Crystal record: Sr2MgCl6 (C2/m)

Sr2MgCl6 was built from Sr2MgI6 (C2/m) by replacing I by Cl.

How was it computed?
r2SCAN+D3(BJ): meta-GGA DFT (VASP), gave the structure
HSE06+D3(BJ): hybrid DFT (VASP), at the r2SCAN+D3(BJ) geometry
rev-vdW-DF2: plane-wave DFT (VASP), relaxed for itself

Computing times, on virtual CPUs of a shared Intel Xeon server
Method | k-points | One run
r2SCAN+D3(BJ) (VASP) | 7×7×3 | not given
rev-vdW-DF2 (VASP) | 7×7×3 | not given
GLLB-SC (GPAW) | 7×7×3 | 8.5 min on 2 CPUs
HSE06+D3(BJ) (VASP) | 4×4×2 | not given
One run is the wall time to compute the 9-atom cell from scratch, at fixed geometry with those k-points, plus any analysis of its bands, orbitals and charges, which differs between methods.

An atom moved by 0.9 Å as the cell relaxed, so its bonds may not be those that it was built with. The cell's proportions changed by 28% as it relaxed.

Where are the atoms?
Monoclinic, C2/m (No. 12), with a = 11.836 Å, b = 4.061 Å, c = 9.264 Å, β = 91.4°
Mg 2a (0, 0, 0)
Sr 4i (0.2546, 0, 0.719)
Cl 4i (0.0661, 0, 0.242), 4i (0.3606, 0, 0.438), 4i (0.3626, 0, 0.054)

Sr has 8 Cl at 2.83 to 3.32 Å; Mg has 6 Cl at 2.35 to 2.66 Å.

What does the calculation predict?
Property | r2SCAN+D3(BJ) | HSE06+D3(BJ) | rev-vdW-DF2
Band gap (eV) | 5.08 | 5.69 | 4.23
Formation energy (eV/atom) | −2.606 | n/a | −2.430
Volume per atom (Å³) | 24.73 | n/a | 24.80
Bulk modulus (GPa) | 30 | n/a | 29
Harmonic-mean electron mass (m_e) | 0.502 | n/a | 0.459
Shear modulus (GPa) | 16 | n/a | 15

In r2SCAN+D3(BJ) the gap is direct; the valence edge is mainly Cl p; the conduction edge is mainly Cl s and Mg s. GLLB-SC in the program GPAW disagrees on the band gap, giving 7.99 eV.

What is known of its stability?
At 0 K, rev-vdW-DF2 finds no imaginary vibration at the zone centre.